Relaxed structures from a DFT study of Sn on P's site in AlP (F-43m)

They can include metastable forms, forms that only their symmetry keeps from distorting, and reference structures, such as a clean host or a free molecule. Many lattices were held, and may come from another functional.

A supercell with the defect (32 Al, 31 P and 1 Sn atoms, charge -1), relaxed in r2SCAN:
64
Lattice="0 10.945 0 -10.945 0 0 0 0 10.945" pbc="T T T"
Al -5.477 0.001 0
Al -2.731 2.736 0
Al -10.944 5.468 0
Al -5.454 5.491 0
Al -8.209 8.214 0
Al -2.754 8.191 0
Sn -9.577 1.368 1.369
P -4.105 1.368 1.369
P -6.798 4.146 1.364
P -1.411 4.147 1.373
P -9.577 6.84 1.369
P -4.105 6.84 1.369
P -6.798 9.534 1.373
P -1.411 9.534 1.364
Al -2.731 0.001 2.735
Al -5.477 2.736 2.735
Al -8.209 5.468 2.735
Al -2.754 5.491 2.735
Al -10.944 8.214 2.735
Al -5.454 8.191 2.735
Al -0.087 2.824 2.823
Al -8.121 10.858 2.824
P -6.798 1.363 4.148
P -1.411 1.372 4.147
P -9.582 4.146 4.147
P -4.106 4.106 4.107
P -6.839 6.839 4.107
P -1.371 6.842 4.107
P -9.573 9.534 4.148
P -4.103 9.574 4.107
Al -10.944 0.001 5.467
Al -5.454 0.001 5.49
Al -8.209 2.736 5.467
Al -2.754 2.736 5.49
Al -10.944 5.491 5.49
Al -5.474 5.471 5.47
Al -8.209 8.191 5.49
Al -2.734 8.211 5.47
P -9.577 1.368 6.841
P -4.105 1.368 6.841
P -6.839 4.106 6.84
P -1.371 4.106 6.843
P -9.577 6.84 6.841
P -4.105 6.84 6.841
P -6.839 9.574 6.843
P -1.371 9.574 6.84
Al -8.209 0.001 8.213
Al -2.754 0.001 8.19
Al -10.944 2.736 8.213
Al -5.454 2.736 8.19
Al -8.209 5.491 8.19
Al -2.734 5.471 8.21
Al -10.944 8.191 8.19
Al -5.474 8.211 8.21
P -6.798 1.372 9.535
P -1.411 1.363 9.535
P -9.573 4.147 9.535
P -9.582 9.534 9.535
P -4.103 4.106 9.575
P -6.839 6.842 9.575
P -1.371 6.839 9.575
P -4.106 9.574 9.575
Al -8.121 2.824 10.857
Al -0.087 10.858 10.857

A supercell with the defect (108 Al, 107 P and 1 Sn atoms, charge -1), relaxed in r2SCAN:
216
Lattice="0 16.4175 0 -16.4175 0 0 0 0 16.4175" pbc="T T T"
Al -10.953 0.002 0.002
Al -5.47 -0.001 -0.001
Al -8.212 2.737 -0.001
Al -2.728 2.735 0.002
Al -10.915 5.502 0.002
Al 0.002 5.464 0.002
Al -13.68 8.206 -0.001
Al -0.001 10.948 -0.001
Al -13.683 13.689 0.002
Al -2.766 13.651 0.002
Sn -15.051 1.367 1.369
P -9.578 1.368 1.368
P -4.104 1.368 1.368
P -6.841 4.105 1.368
P -12.263 4.154 1.362
P -1.42 4.156 1.375
P -15.05 6.84 1.368
P -9.554 6.864 1.371
P -4.128 6.864 1.365
P -12.313 9.577 1.368
P -6.841 9.577 1.368
P -1.369 9.577 1.368
P -15.049 12.313 1.368
P -9.553 12.289 1.365
P -4.128 12.29 1.371
P -12.262 14.998 1.375
P -6.841 15.049 1.368
P -1.418 14.999 1.36
Al -8.211 -0.001 2.737
Al -2.727 0.003 2.734
Al -10.953 2.734 2.735
Al -5.47 2.738 2.737
Al -13.683 5.464 2.735
Al -8.207 5.474 2.738
Al -2.767 5.504 2.734
Al -10.944 8.21 2.738
Al -5.482 8.218 2.74
Al -0.001 8.206 2.737
Al -13.68 10.948 2.737
Al -8.199 10.936 2.74
Al -2.737 10.944 2.738
Al -16.415 13.69 2.734
Al -10.914 13.651 2.734
Al -5.473 13.68 2.738
Al -0.092 2.831 2.828
Al -13.587 16.325 2.829
P -6.841 1.368 4.105
P -9.575 4.104 4.105
P -4.111 4.111 4.111
P -12.313 6.842 4.105
P -6.842 6.843 4.108
P -1.375 6.848 4.111
P -15.049 9.577 4.105
P -9.574 9.576 4.108
P -4.107 9.578 4.108
P -12.307 12.306 4.111
P -6.839 12.311 4.108
P -1.367 12.312 4.104
P -9.57 15.043 4.111
P -4.105 15.05 4.104
P -12.262 1.361 4.156
P -1.418 1.376 4.154
P -15.057 4.156 4.156
P -15.042 14.999 4.154
Al -16.415 0.003 5.463
Al -10.914 0.002 5.503
Al -5.473 -0.002 5.474
Al -13.683 2.735 5.464
Al -8.207 2.738 5.474
Al -2.766 2.735 5.502
Al -16.416 5.504 5.503
Al -10.947 5.471 5.471
Al -5.476 5.475 5.475
Al -13.679 8.21 5.474
Al -8.21 8.208 5.475
Al -2.739 8.212 5.475
Al -10.942 10.942 5.475
Al -5.471 10.946 5.475
Al -0.002 10.944 5.474
Al -13.683 13.651 5.502
Al -8.205 13.679 5.475
Al -2.734 13.684 5.47
P -15.049 1.368 6.84
P -12.313 4.104 6.843
P -6.842 4.108 6.844
P -1.375 4.111 6.848
P -9.577 6.84 6.841
P -4.107 6.843 6.843
P -12.309 9.576 6.844
P -6.841 9.577 6.842
P -1.372 9.578 6.843
P -9.575 12.311 6.843
P -4.104 12.314 6.84
P -12.307 15.043 6.848
P -6.839 15.046 6.843
P -1.367 15.05 6.842
P -9.553 1.371 6.865
P -4.128 1.365 6.864
P -15.046 6.864 6.865
P -15.052 12.29 6.864
Al -13.68 -0.001 8.206
Al -2.737 -0.002 8.21
Al -10.944 2.738 8.21
Al -5.481 2.739 8.218
Al -0.001 2.738 8.206
Al -13.679 5.474 8.21
Al -8.21 5.475 8.208
Al -2.739 5.475 8.212
Al -10.943 8.208 8.208
Al -5.473 8.209 8.209
Al -0.004 8.218 8.218
Al -13.678 10.936 8.218
Al -8.208 10.944 8.209
Al -2.738 10.946 8.208
Al -10.942 13.679 8.212
Al -5.471 13.679 8.208
Al -0.002 13.68 8.21
Al -8.199 16.414 8.218
P -12.313 1.368 9.577
P -6.841 1.368 9.577
P -1.369 1.368 9.577
P -15.05 4.105 9.577
P -9.574 4.108 9.576
P -4.107 4.108 9.578
P -12.31 6.843 9.576
P -6.841 6.842 9.577
P -1.372 6.843 9.578
P -15.049 9.577 9.577
P -9.576 9.577 9.577
P -4.106 9.577 9.577
P -12.309 12.31 9.578
P -6.841 12.312 9.577
P -1.372 12.311 9.576
P -15.049 15.049 9.577
P -9.574 15.046 9.578
P -4.107 15.046 9.576
Al -0.001 -0.001 10.948
Al -13.68 2.737 10.948
Al -8.2 2.739 10.936
Al -2.738 2.738 10.943
Al -10.943 5.475 10.942
Al -5.472 5.475 10.946
Al -0.002 5.474 10.944
Al -13.678 8.218 10.936
Al -8.208 8.209 10.945
Al -2.739 8.208 10.946
Al -10.943 10.946 10.946
Al -5.473 10.944 10.944
Al -0.004 10.936 10.936
Al -13.679 13.68 10.943
Al -8.21 13.679 10.946
Al -2.739 13.679 10.941
Al -10.944 16.416 10.944
Al -5.482 16.414 10.936
P -15.05 1.368 12.314
P -9.554 1.365 12.29
P -4.128 1.371 12.289
P -12.307 4.11 12.307
P -6.84 4.108 12.311
P -1.368 4.104 12.311
P -9.575 6.842 12.311
P -4.104 6.84 12.314
P -15.053 6.864 12.29
P -12.31 9.577 12.311
P -6.841 9.577 12.312
P -1.372 9.576 12.31
P -15.046 12.289 12.289
P -9.577 12.313 12.314
P -4.107 12.311 12.311
P -12.313 15.049 12.311
P -6.842 15.046 12.31
P -1.375 15.043 12.306
Al -13.683 0.002 13.689
Al -2.767 0.002 13.65
Al -10.915 2.734 13.652
Al -5.474 2.738 13.68
Al 0.002 2.734 13.689
Al -13.684 5.502 13.652
Al -8.206 5.475 13.679
Al -2.735 5.471 13.683
Al -10.943 8.212 13.679
Al -5.472 8.208 13.679
Al -0.002 8.21 13.68
Al -13.679 10.943 13.68
Al -8.21 10.946 13.679
Al -2.739 10.942 13.678
Al -16.416 13.65 13.65
Al -10.947 13.683 13.683
Al -5.476 13.679 13.678
Al -8.207 16.416 13.68
P -12.263 1.375 15
P -6.841 1.368 15.049
P -1.42 1.361 14.998
P -9.571 4.11 15.043
P -4.106 4.104 15.05
P -15.043 4.154 15
P -12.307 6.847 15.043
P -6.84 6.843 15.046
P -1.368 6.842 15.05
P -15.05 9.577 15.049
P -9.574 9.577 15.046
P -4.107 9.576 15.046
P -12.313 12.311 15.05
P -6.842 12.31 15.046
P -1.375 12.306 15.043
P -15.057 14.998 14.998
P -9.575 15.049 15.05
P -4.111 15.043 15.043
Al -13.589 2.828 16.326
Al -0.092 16.325 16.323
Al -5.474 5.474 16.416
Al -8.2 8.218 16.414
Al -2.738 8.21 16.415
Al -10.944 10.943 16.416
Al -5.481 10.936 16.414
Al -8.207 13.68 16.415

A supercell with the defect (32 Al, 31 P and 1 Sn atoms, charge -1), relaxed in HSE06 with r2SCAN's correction to the forces for the k-mesh:
64
Lattice="0 10.9393 0 -10.9393 0 0 0 0 10.9393" pbc="T T T"
Al -5.475 0.002 0.001
Al -2.729 2.734 0.001
Al -10.937 5.465 0.001
Al -5.45 5.489 -0.001
Al -8.205 8.211 0.001
Al -2.753 8.186 -0.001
Sn -9.572 1.367 1.368
P -4.103 1.367 1.368
P -6.794 4.145 1.363
P -1.411 4.145 1.373
P -9.572 6.837 1.368
P -4.103 6.837 1.368
P -6.795 9.528 1.373
P -1.411 9.528 1.363
Al -2.729 0.002 2.733
Al -5.475 2.734 2.733
Al -8.205 5.465 2.733
Al -2.753 5.489 2.734
Al -10.938 8.21 2.733
Al -5.451 8.186 2.734
Al -0.088 2.824 2.823
Al -8.116 10.851 2.823
P -6.795 1.362 4.146
P -1.411 1.372 4.146
P -9.578 4.145 4.146
P -4.105 4.103 4.104
P -6.836 6.835 4.104
P -1.37 6.839 4.105
P -9.567 9.528 4.146
P -4.101 9.57 4.105
Al -10.938 0.002 5.464
Al -5.451 0.001 5.488
Al -8.205 2.734 5.464
Al -2.753 2.735 5.488
Al -5.471 5.468 5.467
Al 0.001 5.489 5.488
Al -8.204 8.186 5.488
Al -2.732 8.207 5.467
P -9.572 1.367 6.838
P -4.103 1.367 6.838
P -6.836 4.104 6.835
P -1.37 4.103 6.84
P -9.573 6.837 6.838
P -4.103 6.837 6.838
P -6.836 9.57 6.84
P -1.37 9.57 6.836
Al -8.205 0.002 8.21
Al -2.753 0.001 8.185
Al -10.937 2.734 8.21
Al -5.45 2.735 8.185
Al -8.204 5.489 8.185
Al -2.732 5.468 8.206
Al -5.471 8.207 8.206
Al 0.001 8.186 8.185
P -6.794 1.372 9.529
P -1.411 1.362 9.529
P -9.567 4.145 9.529
P -9.578 9.528 9.529
P -4.101 4.104 9.571
P -6.836 6.839 9.571
P -1.37 6.835 9.571
P -4.105 9.57 9.571
Al -8.115 2.824 10.85
Al -0.088 10.851 10.851

A supercell with the defect (32 Al, 31 P and 1 Sn atoms, charge -1), relaxed in PBEsol with r2SCAN's correction to the forces for the k-mesh:
64
Lattice="0 10.9427 0 -10.9427 0 0 0 0 10.9427" pbc="T T T"
Al -5.477 0.002 0.001
Al -2.73 2.735 0.001
Al -10.941 5.466 0.001
Al -5.453 5.49 -0.001
Al -8.208 8.213 0.001
Al -2.754 8.189 -0.001
Sn -9.576 1.367 1.369
P -4.104 1.367 1.368
P -6.798 4.145 1.364
P -1.411 4.146 1.373
P -9.575 6.839 1.368
P -4.104 6.838 1.368
P -6.797 9.531 1.373
P -1.41 9.532 1.363
Al -2.729 0.002 2.733
Al -5.477 2.735 2.734
Al -8.208 5.466 2.734
Al -2.754 5.491 2.736
Al -10.94 8.214 2.733
Al -5.451 8.188 2.736
Al -0.088 2.826 2.824
Al -8.117 10.854 2.824
P -6.797 1.363 4.147
P -1.41 1.372 4.146
P -9.58 4.146 4.147
P -4.106 4.104 4.105
P -6.838 6.837 4.105
P -1.369 6.841 4.105
P -9.57 9.532 4.146
P -4.101 9.574 4.105
Al -10.94 0.002 5.464
Al -5.451 0 5.49
Al -8.208 2.735 5.465
Al -2.754 2.736 5.49
Al -5.473 5.47 5.469
Al 0 5.491 5.49
Al -8.206 8.189 5.49
Al -2.733 8.21 5.469
P -9.575 1.367 6.84
P -4.104 1.368 6.84
P -6.839 4.104 6.838
P -1.37 4.104 6.842
P -9.575 6.838 6.84
P -4.104 6.839 6.839
P -6.838 9.573 6.842
P -1.369 9.574 6.837
Al -8.208 0.002 8.213
Al -2.754 0 8.187
Al -10.941 2.735 8.213
Al -5.453 2.736 8.188
Al -8.206 5.49 8.188
Al -2.734 5.47 8.208
Al -5.473 8.209 8.209
Al 0 8.188 8.187
P -6.798 1.372 9.533
P -1.412 1.363 9.532
P -9.571 4.145 9.533
P -9.58 9.531 9.532
P -4.103 4.104 9.574
P -6.839 6.84 9.574
P -1.37 6.837 9.574
P -4.106 9.573 9.574
Al -8.118 2.825 10.854
Al -0.088 10.854 10.852
